Relaxed structures: TaNb6MoC4

One point defect at a time was put into TaNb6MoC4: C vacancy (site 2 of 4); Ta-on-Mo antisite; N interstitial. The perfect cell has 48 atoms. Its lattice was held, and the atoms relaxed.

A neutral C vacancy (site 2 of 4) in TaNb6MoC4 (P3m1), 48-atom cell, relaxed in r2SCAN:
{"group": "P3m1", "cell": {"a": 6.245, "c": 19.703}, "sites": [["C", "1a", 0, 0, 0.0011], ["C", "1a", 0, 0, 0.495], ["C", "1a", 0, 0, 0.7476], ["C", "3d", 0.0001, 0.5001, 0.7477], ["C", "3d", 0.0003, 0.5002, 0.2551], ["C", "3d", 0.5002, 0.0004, 0.0014], ["C", "3d", 0.5003, 0.0005, 0.4947], ["Mo", "1b", "1/3", "2/3", 0.4357], ["Mo", "3d", 0.3331, 0.1666, 0.4372], ["Nb", "1b", "1/3", "2/3", 0.1921], ["Nb", "1b", "1/3", "2/3", 0.6841], ["Nb", "1b", "1/3", "2/3", 0.9378], ["Nb", "1c", "2/3", "1/3", 0.0659], ["Nb", "1c", "2/3", "1/3", 0.558], ["Nb", "1c", "2/3", "1/3", 0.8111], ["Nb", "3d", 0.1666, 0.3332, 0.0646], ["Nb", "3d", 0.1667, 0.3334, 0.8111], ["Nb", "3d", 0.1669, 0.3338, 0.5577], ["Nb", "3d", 0.3335, 0.1668, 0.6841], ["Nb", "3d", 0.3338, 0.1669, 0.9378], ["Nb", "3d", 0.3372, 0.1686, 0.1907], ["Ta", "1c", "2/3", "1/3", 0.3169], ["Ta", "3d", 0.1693, 0.3385, 0.3179]]}

A neutral C vacancy (site 2 of 4) in TaNb6MoC4 (P3m1), 48-atom cell, relaxed in PBEsol:
{"group": "P3m1", "cell": {"a": 6.202, "c": 19.583}, "sites": [["C", "1a", 0, 0, 0.001], ["C", "1a", 0, 0, 0.4952], ["C", "1a", 0, 0, 0.7477], ["C", "3d", 0.0001, 0.5001, 0.7478], ["C", "3d", 0.0001, 0.5001, 0.2545], ["C", "3d", 0.5002, 0.0003, 0.4948], ["C", "3d", 0.5003, 0.0006, 0.0013], ["Mo", "1b", "1/3", "2/3", 0.4362], ["Mo", "3d", 0.3332, 0.1666, 0.4374], ["Nb", "1b", "1/3", "2/3", 0.192], ["Nb", "1b", "1/3", "2/3", 0.6844], ["Nb", "1b", "1/3", "2/3", 0.938], ["Nb", "1c", "2/3", "1/3", 0.0657], ["Nb", "1c", "2/3", "1/3", 0.558], ["Nb", "1c", "2/3", "1/3", 0.8111], ["Nb", "3d", 0.1667, 0.3334, 0.8111], ["Nb", "3d", 0.1667, 0.3334, 0.0644], ["Nb", "3d", 0.1669, 0.3337, 0.5578], ["Nb", "3d", 0.3335, 0.1668, 0.6844], ["Nb", "3d", 0.3338, 0.1669, 0.938], ["Nb", "3d", 0.3366, 0.1683, 0.1904], ["Ta", "1c", "2/3", "1/3", 0.3167], ["Ta", "3d", 0.169, 0.338, 0.3178]]}

A neutral Ta-on-Mo antisite in TaNb6MoC4 (P3m1), 48-atom cell, relaxed in r2SCAN:
{"group": "P3m1", "cell": {"a": 6.245, "c": 19.703}, "sites": [["C", "1c", "2/3", "1/3", 0.0009], ["C", "1c", "2/3", "1/3", 0.2542], ["C", "1c", "2/3", "1/3", 0.4957], ["C", "1c", "2/3", "1/3", 0.748], ["C", "3d", 0.1665, 0.333, 0.4963], ["C", "3d", 0.1667, 0.3333, 0.7481], ["C", "3d", 0.1667, 0.3334, 0.0009], ["C", "3d", 0.1668, 0.3336, 0.2543], ["Mo", "3d", 0.5005, 0.0011, 0.4376], ["Nb", "1a", 0, 0, 0.1902], ["Nb", "1a", 0, 0, 0.6846], ["Nb", "1a", 0, 0, 0.9376], ["Nb", "1b", "1/3", "2/3", 0.0642], ["Nb", "1b", "1/3", "2/3", 0.5579], ["Nb", "1b", "1/3", "2/3", 0.8113], ["Nb", "3d", 0.0001, 0.5, 0.9375], ["Nb", "3d", 0.0004, 0.5002, 0.1904], ["Nb", "3d", 0.3333, 0.1667, 0.8113], ["Nb", "3d", 0.3334, 0.1667, 0.0642], ["Nb", "3d", 0.3338, 0.1669, 0.5591], ["Nb", "3d", 0.5, 0, 0.6847], ["Ta", "1a", 0, 0, 0.4355], ["Ta", "1b", "1/3", "2/3", 0.3175], ["Ta", "3d", 0.3343, 0.1671, 0.3164]]}

A neutral Ta-on-Mo antisite in TaNb6MoC4 (P3m1), 48-atom cell, relaxed in PBEsol:
{"group": "P3m1", "cell": {"a": 6.202, "c": 19.583}, "sites": [["C", "1c", "2/3", "1/3", 0.0008], ["C", "1c", "2/3", "1/3", 0.2537], ["C", "1c", "2/3", "1/3", 0.4959], ["C", "1c", "2/3", "1/3", 0.7482], ["C", "3d", 0.1667, 0.3333, 0.7482], ["C", "3d", 0.1667, 0.3334, 0.0008], ["C", "3d", 0.1668, 0.3336, 0.2538], ["C", "3d", 0.1668, 0.3337, 0.4965], ["Mo", "3d", 0.5004, 0.0008, 0.4379], ["Nb", "1a", 0, 0, 0.1901], ["Nb", "1a", 0, 0, 0.6849], ["Nb", "1a", 0, 0, 0.9377], ["Nb", "1b", "1/3", "2/3", 0.064], ["Nb", "1b", "1/3", "2/3", 0.5584], ["Nb", "1b", "1/3", "2/3", 0.8113], ["Nb", "3d", 0.0001, 0.5, 0.9376], ["Nb", "3d", 0.0004, 0.5002, 0.1902], ["Nb", "3d", 0.3333, 0.1667, 0.8113], ["Nb", "3d", 0.3334, 0.1667, 0.0639], ["Nb", "3d", 0.3337, 0.1668, 0.5592], ["Nb", "3d", 0.5, 0.0001, 0.685], ["Ta", "1a", 0, 0, 0.4356], ["Ta", "1b", "1/3", "2/3", 0.3173], ["Ta", "3d", 0.3343, 0.1672, 0.3162]]}

A neutral N interstitial in TaNb6MoC4 (P3m1), 48-atom cell, relaxed in r2SCAN:
{"group": "P3m1", "cell": {"a": 6.245, "c": 19.703}, "sites": [["C", "1a", 0, 0, 0.0082], ["C", "1a", 0, 0, 0.2553], ["C", "1a", 0, 0, 0.4949], ["C", "1a", 0, 0, 0.7405], ["C", "3d", 0, 0.5, 0.2555], ["C", "3d", 0.0003, 0.5001, 0.4947], ["C", "3d", 0.0012, 0.5006, 0.0017], ["C", "3d", 0.5006, 0.0013, 0.7471], ["Mo", "1b", "1/3", "2/3", 0.4369], ["Mo", "3d", 0.3333, 0.1667, 0.437], ["N", "1a", 0, 0, 0.8743], ["Nb", "1b", "1/3", "2/3", 0.1918], ["Nb", "1b", "1/3", "2/3", 0.684], ["Nb", "1b", "1/3", "2/3", 0.9368], ["Nb", "1c", "2/3", "1/3", 0.0646], ["Nb", "1c", "2/3", "1/3", 0.5572], ["Nb", "1c", "2/3", "1/3", 0.8119], ["Nb", "3d", 0.1629, 0.3259, 0.8093], ["Nb", "3d", 0.1667, 0.3335, 0.5576], ["Nb", "3d", 0.168, 0.3359, 0.0657], ["Nb", "3d", 0.3261, 0.1631, 0.9393], ["Nb", "3d", 0.3337, 0.1668, 0.1915], ["Nb", "3d", 0.3359, 0.168, 0.683], ["Ta", "1c", "2/3", "1/3", 0.3178], ["Ta", "3d", 0.1666, 0.3332, 0.3177]]}

A neutral N interstitial in TaNb6MoC4 (P3m1), 48-atom cell, relaxed in PBEsol:
{"group": "P3m1", "cell": {"a": 6.202, "c": 19.583}, "sites": [["C", "1a", 0, 0, 0.0078], ["C", "1a", 0, 0, 0.2548], ["C", "1a", 0, 0, 0.495], ["C", "1a", 0, 0, 0.7409], ["C", "3d", 0, 0.5, 0.255], ["C", "3d", 0.0003, 0.5001, 0.4949], ["C", "3d", 0.0017, 0.5009, 0.0016], ["C", "3d", 0.5009, 0.0018, 0.7471], ["Mo", "1b", "1/3", "2/3", 0.4372], ["Mo", "3d", 0.3333, 0.1667, 0.4373], ["N", "1a", 0, 0, 0.8743], ["Nb", "1b", "1/3", "2/3", 0.1917], ["Nb", "1b", "1/3", "2/3", 0.6845], ["Nb", "1b", "1/3", "2/3", 0.9372], ["Nb", "1c", "2/3", "1/3", 0.0642], ["Nb", "1c", "2/3", "1/3", 0.5573], ["Nb", "1c", "2/3", "1/3", 0.8116], ["Nb", "3d", 0.1629, 0.3258, 0.8091], ["Nb", "3d", 0.1667, 0.3334, 0.5577], ["Nb", "3d", 0.168, 0.3361, 0.0655], ["Nb", "3d", 0.3261, 0.163, 0.9395], ["Nb", "3d", 0.3336, 0.1668, 0.1915], ["Nb", "3d", 0.3361, 0.1681, 0.6833], ["Ta", "1c", "2/3", "1/3", 0.3176], ["Ta", "3d", 0.1666, 0.3333, 0.3176]]}
